Relaxed structures: HfZr

Hydrostatic pressure was applied to HfZr. The atoms and the lattice relaxed at each pressure.

HfZr (P-6m2), at 1.5 GPa, relaxed in PBEsol (Quantum ESPRESSO):
{"group": "P-6m2", "cell": {"a": 3.155, "c": 5.05}, "sites": [["Hf", "1d", "1/3", "2/3", 0.5], ["Zr", "1a", 0, 0, 0]]}

HfZr (P-6m2), at 3 GPa, relaxed in PBEsol (Quantum ESPRESSO):
{"group": "P-6m2", "cell": {"a": 3.14, "c": 5.031}, "sites": [["Hf", "1d", "1/3", "2/3", 0.5], ["Zr", "1a", 0, 0, 0]]}

HfZr (P-6m2), at 4.5 GPa, relaxed in PBEsol (Quantum ESPRESSO):
{"group": "P-6m2", "cell": {"a": 3.126, "c": 5.014}, "sites": [["Hf", "1d", "1/3", "2/3", 0.5], ["Zr", "1a", 0, 0, 0]]}

HfZr (P-6m2), at 6 GPa, relaxed in PBEsol (Quantum ESPRESSO):
{"group": "P-6m2", "cell": {"a": 3.112, "c": 4.997}, "sites": [["Hf", "1d", "1/3", "2/3", 0.5], ["Zr", "1a", 0, 0, 0]]}
